Relaxed structures: BaZnGa2Al

In BaZnGa2Al, every Al atom was replaced by Ge, Cd or In. Each began in the structure of BaZnGa2Al, and the atoms and the lattice relaxed within its symmetry.

BaZnGa2Al (I-4m2), relaxed in PBEsol (VASP):
{"group": "I-4m2", "cell": {"a": 4.411, "c": 11.013}, "sites": [["Al", "2d", 0, 0.5, 0.75], ["Ba", "2a", 0, 0, 0], ["Ga", "4e", 0, 0, 0.3812], ["Zn", "2c", 0, 0.5, 0.25]]}

BaZnGa2Al (I-4m2), relaxed in SOGGA (VASP):
{"group": "I-4m2", "cell": {"a": 4.389, "c": 10.974}, "sites": [["Al", "2d", 0, 0.5, 0.75], ["Ba", "2a", 0, 0, 0], ["Ga", "4e", 0, 0, 0.3816], ["Zn", "2c", 0, 0.5, 0.25]]}

BaZnGa2Ge (I-4m2), relaxed in PBEsol (VASP):
{"group": "I-4m2", "cell": {"a": 4.533, "c": 10.468}, "sites": [["Ba", "2a", 0, 0, 0], ["Ga", "4e", 0, 0, 0.3776], ["Ge", "2d", 0, 0.5, 0.75], ["Zn", "2c", 0, 0.5, 0.25]]}

BaZnGa2Ge (I-4m2), relaxed in SOGGA (VASP):
{"group": "I-4m2", "cell": {"a": 4.506, "c": 10.42}, "sites": [["Ba", "2a", 0, 0, 0], ["Ga", "4e", 0, 0, 0.3778], ["Ge", "2d", 0, 0.5, 0.75], ["Zn", "2c", 0, 0.5, 0.25]]}

BaZnGa2Cd (I-4m2), relaxed in PBEsol (VASP):
{"group": "I-4m2", "cell": {"a": 4.548, "c": 11.027}, "sites": [["Ba", "2a", 0, 0, 0], ["Cd", "2d", 0, 0.5, 0.75], ["Ga", "4e", 0, 0, 0.3831], ["Zn", "2c", 0, 0.5, 0.25]]}

BaZnGa2Cd (I-4m2), relaxed in SOGGA (VASP):
{"group": "I-4m2", "cell": {"a": 4.521, "c": 10.989}, "sites": [["Ba", "2a", 0, 0, 0], ["Cd", "2d", 0, 0.5, 0.75], ["Ga", "4e", 0, 0, 0.3833], ["Zn", "2c", 0, 0.5, 0.25]]}

BaZnGa2In (I-4m2), relaxed in PBEsol (VASP):
{"group": "I-4m2", "cell": {"a": 4.524, "c": 11.221}, "sites": [["Ba", "2a", 0, 0, 0], ["Ga", "4e", 0, 0, 0.3859], ["In", "2d", 0, 0.5, 0.75], ["Zn", "2c", 0, 0.5, 0.25]]}

BaZnGa2In (I-4m2), relaxed in SOGGA (VASP):
{"group": "I-4m2", "cell": {"a": 4.495, "c": 11.189}, "sites": [["Ba", "2a", 0, 0, 0], ["Ga", "4e", 0, 0, 0.3861], ["In", "2d", 0, 0.5, 0.75], ["Zn", "2c", 0, 0.5, 0.25]]}

BaZnGa2In (I-4m2), held on the lattice of BaZnGa2Al, relaxed in r2SCAN (VASP):
{"group": "I-4m2", "cell": {"a": 4.452, "c": 11.149}, "sites": [["Ba", "2a", 0, 0, 0], ["Ga", "4e", 0, 0, 0.3864], ["In", "2d", 0, 0.5, 0.75], ["Zn", "2c", 0, 0.5, 0.25]]}

BaZnGa2In (I-4m2), held on the lattice of BaZnGa2Al, relaxed in PBEsol (VASP):
{"group": "I-4m2", "cell": {"a": 4.411, "c": 11.013}, "sites": [["Ba", "2a", 0, 0, 0], ["Ga", "4e", 0, 0, 0.3866], ["In", "2d", 0, 0.5, 0.75], ["Zn", "2c", 0, 0.5, 0.25]]}

BaZnGa2In (I-4m2), held on the lattice of BaZnGa2Al, relaxed in SOGGA (VASP):
{"group": "I-4m2", "cell": {"a": 4.389, "c": 10.974}, "sites": [["Ba", "2a", 0, 0, 0], ["Ga", "4e", 0, 0, 0.3868], ["In", "2d", 0, 0.5, 0.75], ["Zn", "2c", 0, 0.5, 0.25]]}
